Relaxed structures: Pt4Ni4Ge5Si3

One point defect at a time was put into Pt4Ni4Ge5Si3: Pt-on-Ge antisite (site 1 of 4); Ge vacancy (site 3 of 4). The perfect cell has 32 atoms. Its lattice was held, and the atoms relaxed.

A neutral Pt-on-Ge antisite (site 1 of 4) in Pt4Ni4Ge5Si3 (Cm), 32-atom cell, relaxed in r2SCAN:
32
Lattice="0 7.1176 0 5.4052 3.5588 -5.9761 -5.4367 3.5588 -6.0053" pbc="T T T"
Ni 1.306 7.118 -10.217
Pt 1.384 10.676 -10.048
Ge -0.341 8.766 -9.468
Ge -0.341 12.587 -9.468
Ge 2.991 7.118 -8.454
Ge -2.32 10.676 -8.517
Ge 3.081 10.676 -8.464
Ge -2.748 7.118 -8.209
Ni 1.34 5.465 -7.755
Ni 1.34 8.77 -7.755
Pt 4.059 5.284 -7.085
Pt -1.367 5.418 -7.062
Pt -1.367 8.817 -7.062
Pt 4.059 8.951 -7.085
Pt -4.733 7.118 -6.7
Ge 0.396 10.676 -6.622
Si 0.38 7.118 -6.377
Si -5.078 10.676 -6.382
Si -3.273 5.366 -5.599
Si -3.273 8.869 -5.599
Si 2.318 5.426 -5.51
Si 2.318 8.81 -5.51
Ni 4.091 3.559 -4.86
Ni -1.36 7.118 -4.857
Pt -1.432 3.559 -4.829
Pt 4.007 7.118 -4.788
Pt 1.462 3.559 -4.274
Ni 1.309 7.118 -4.243
Ge -0.317 5.418 -3.524
Ge -0.317 8.817 -3.524
Ni 1.366 1.365 -1.904
Ni 1.366 5.753 -1.904

A neutral Pt-on-Ge antisite (site 1 of 4) in Pt4Ni4Ge5Si3 (Cm), 32-atom cell, relaxed in PBEsol:
32
Lattice="0 7.1049 0 5.3885 3.5524 -5.9208 -5.4237 3.5524 -5.9531" pbc="T T T"
Ni 1.309 7.105 -10.093
Pt 1.351 10.657 -9.974
Ge -0.348 8.741 -9.399
Ge -0.348 12.573 -9.399
Ge 3.004 7.105 -8.362
Ge -2.297 10.657 -8.445
Ge 3.037 10.657 -8.368
Ge -2.662 7.105 -8.181
Ni 1.349 5.464 -7.7
Ni 1.349 8.746 -7.7
Pt 4.056 5.269 -6.997
Pt -1.348 5.4 -6.989
Pt -1.348 8.81 -6.989
Pt 4.056 8.941 -6.997
Pt -4.708 7.105 -6.708
Ge 0.414 10.657 -6.586
Si 0.378 7.105 -6.315
Si -5.073 10.657 -6.307
Si -3.262 5.353 -5.544
Si -3.262 8.857 -5.544
Si 2.297 5.41 -5.436
Si 2.297 8.8 -5.436
Pt -1.436 3.552 -4.799
Ni 4.015 3.552 -4.808
Ni -1.399 7.105 -4.828
Pt 4.014 7.105 -4.775
Pt 1.395 3.552 -4.199
Ni 1.311 7.105 -4.184
Ge -0.333 5.425 -3.494
Ge -0.333 8.785 -3.494
Ni 1.37 1.351 -1.887
Ni 1.37 5.754 -1.887

A neutral Ge vacancy (site 3 of 4) in Pt4Ni4Ge5Si3 (Cm), 32-atom cell, relaxed in r2SCAN:
31
Lattice="0 7.1176 0 5.4052 3.5588 -5.9761 -5.4367 3.5588 -6.0053" pbc="T T T"
Ni 1.263 7.118 -10.228
Pt 1.342 10.676 -10.242
Ge -0.427 8.733 -9.453
Ge -0.427 12.62 -9.453
Ge 3.011 10.676 -8.525
Ge 2.88 7.118 -8.444
Ge -2.403 10.676 -8.447
Ni 1.319 5.401 -7.723
Ni 1.319 8.834 -7.723
Pt 4.036 5.29 -7.108
Pt -1.342 5.472 -7.108
Pt -1.342 8.763 -7.108
Pt 4.036 8.945 -7.108
Ge 0.328 10.676 -6.525
Si 0.386 7.118 -6.383
Si -3.147 5.294 -5.581
Si -3.147 8.941 -5.581
Si 2.359 5.374 -5.435
Si 2.359 8.861 -5.435
Ni 4.1 3.559 -4.916
Ni -1.356 7.118 -4.871
Pt -1.488 3.559 -4.792
Pt 4.046 7.118 -4.834
Pt 1.511 3.559 -4.164
Ni 1.362 7.118 -4.201
Ge -0.273 5.417 -3.527
Ge -0.273 8.818 -3.527
Ni 1.354 1.595 -1.783
Ni 1.354 5.522 -1.783
Ge 0.479 3.559 -0.735
Si 0.385 7.118 -0.426

A neutral Ge vacancy (site 3 of 4) in Pt4Ni4Ge5Si3 (Cm), 32-atom cell, relaxed in PBEsol:
31
Lattice="0 7.1049 0 5.3885 3.5524 -5.9208 -5.4237 3.5524 -5.9531" pbc="T T T"
Ni 1.255 7.105 -10.118
Pt 1.31 10.657 -10.132
Ge -0.438 8.71 -9.379
Ge -0.438 12.605 -9.379
Ge 2.883 7.105 -8.362
Ge -2.379 10.657 -8.356
Ge 2.991 10.657 -8.434
Ni 1.32 5.391 -7.673
Ni 1.32 8.819 -7.673
Pt 4.035 5.281 -7.033
Pt -1.339 5.482 -7.037
Pt -1.339 8.727 -7.037
Pt 4.035 8.929 -7.033
Ge 0.343 10.657 -6.479
Si 0.395 7.105 -6.324
Si -3.146 5.289 -5.516
Si -3.146 8.921 -5.516
Si 2.347 5.356 -5.365
Si 2.347 8.854 -5.365
Ni 4.066 3.552 -4.886
Pt -1.485 3.552 -4.774
Ni -1.386 7.105 -4.834
Pt 4.031 7.105 -4.801
Pt 1.499 3.552 -4.073
Ni 1.358 7.105 -4.142
Ge -0.283 5.412 -3.511
Ge -0.283 8.798 -3.511
Ni 1.366 1.595 -1.79
Ni 1.366 5.509 -1.79
Ge 0.488 3.552 -0.757
Si 0.388 7.105 -0.437
